Relaxed structures: ScHfIr2

In ScHfIr2, a fraction x of the Hf atoms was replaced by Zr. Every composition used one cell of 12 atoms with 3 of these sites, and the atoms and the lattice relaxed.

ScHfIr2 (Cmmm), relaxed in r2SCAN:
{"group": "Cmmm", "cell": {"a": 4.415, "b": 4.42, "c": 6.994}, "sites": [["Hf", "2d", 0, 0, 0.5], ["Ir", "4l", 0, 0.5, 0.2549], ["Sc", "2a", 0, 0, 0]]}

ScHfIr2 (Cmmm), relaxed in PBEsol:
{"group": "Cmmm", "cell": {"a": 4.385, "b": 4.388, "c": 6.941}, "sites": [["Hf", "2d", 0, 0, 0.5], ["Ir", "4l", 0, 0.5, 0.2524], ["Sc", "2a", 0, 0, 0]]}

ScHfIr2 (Cmmm), relaxed in HSE03:
{"group": "Cmmm", "cell": {"a": 4.406, "b": 4.413, "c": 7.02}, "sites": [["Hf", "2d", 0, 0, 0.5], ["Ir", "4l", 0, 0.5, 0.2551], ["Sc", "2a", 0, 0, 0]]}

ScHfIr2 (Cmmm), relaxed in HSE06:
{"group": "Cmmm", "cell": {"a": 4.404, "b": 4.41, "c": 7.021}, "sites": [["Hf", "2d", 0, 0, 0.5], ["Ir", "4l", 0, 0.5, 0.2553], ["Sc", "2a", 0, 0, 0]]}

Sc3Hf2ZrIr6 (Cmmm), relaxed in PBEsol:
{"group": "Cmmm", "cell": {"a": 4.393, "b": 13.174, "c": 6.939}, "sites": [["Hf", "4j", 0, 0.3332, 0.5], ["Ir", "4l", 0, 0.5, 0.2494], ["Ir", "8n", 0, 0.1672, 0.2511], ["Sc", "2a", 0, 0, 0], ["Sc", "4i", 0, 0.3332, 0], ["Zr", "2d", 0, 0, 0.5]]}

Sc3Hf2ZrIr6 (Cmmm), relaxed in HSE03:
{"group": "Cmmm", "cell": {"a": 4.414, "b": 13.226, "c": 7.025}, "sites": [["Hf", "4j", 0, 0.3331, 0.5], ["Ir", "4l", 0, 0.5, 0.2527], ["Ir", "8n", 0, 0.1669, 0.254], ["Sc", "2a", 0, 0, 0], ["Sc", "4i", 0, 0.3332, 0], ["Zr", "2d", 0, 0, 0.5]]}

Sc3Hf2ZrIr6 (Cmmm), relaxed in HSE06:
{"group": "Cmmm", "cell": {"a": 4.413, "b": 13.22, "c": 7.025}, "sites": [["Hf", "4j", 0, 0.3331, 0.5], ["Ir", "4l", 0, 0.5, 0.2532], ["Ir", "8n", 0, 0.1669, 0.2543], ["Sc", "2a", 0, 0, 0], ["Sc", "4i", 0, 0.3332, 0], ["Zr", "2d", 0, 0, 0.5]]}

Sc3HfZr2Ir6 (Cmmm), relaxed in PBEsol:
{"group": "Cmmm", "cell": {"a": 4.397, "b": 13.194, "c": 6.937}, "sites": [["Hf", "2c", 0, 0.5, 0.5], ["Ir", "4k", 0, 0, 0.2497], ["Ir", "8n", 0, 0.3339, 0.2479], ["Sc", "2b", 0, 0.5, 0], ["Sc", "4i", 0, 0.1665, 0], ["Zr", "4j", 0, 0.1665, 0.5]]}

Sc3HfZr2Ir6 (Cmmm), relaxed in HSE06:
{"group": "Cmmm", "cell": {"a": 4.413, "b": 13.225, "c": 7.033}, "sites": [["Hf", "2d", 0, 0, 0.5], ["Ir", "4l", 0, 0.5, 0.2532], ["Ir", "8n", 0, 0.1664, 0.2519], ["Sc", "2a", 0, 0, 0], ["Sc", "4i", 0, 0.3334, 0], ["Zr", "4j", 0, 0.3336, 0.5]]}

ScZrIr2 (P4/mmm), relaxed in r2SCAN:
{"group": "P4/mmm", "cell": {"a": 3.135, "c": 7.004}, "sites": [["Ir", "2h", 0.5, 0.5, 0.248], ["Sc", "1a", 0, 0, 0], ["Zr", "1b", 0, 0, 0.5]]}

ScZrIr2 (started in P4/mmm), relaxed in PBEsol:
{"group": "Cmmm", "cell": {"a": 4.401, "b": 4.405, "c": 6.936}, "sites": [["Ir", "4l", 0, 0.5, 0.2464], ["Sc", "2a", 0, 0, 0], ["Zr", "2d", 0, 0, 0.5]]}

ScZrIr2 (started in P4/mmm), relaxed in HSE03:
{"group": "Cmmm", "cell": {"a": 4.414, "b": 4.415, "c": 7.035}, "sites": [["Ir", "4l", 0, 0.5, 0.2501], ["Sc", "2a", 0, 0, 0], ["Zr", "2d", 0, 0, 0.5]]}

ScZrIr2 (P4/mmm), relaxed in HSE06:
{"group": "P4/mmm", "cell": {"a": 3.119, "c": 7.039}, "sites": [["Ir", "2h", 0.5, 0.5, 0.2506], ["Sc", "1a", 0, 0, 0], ["Zr", "1b", 0, 0, 0.5]]}
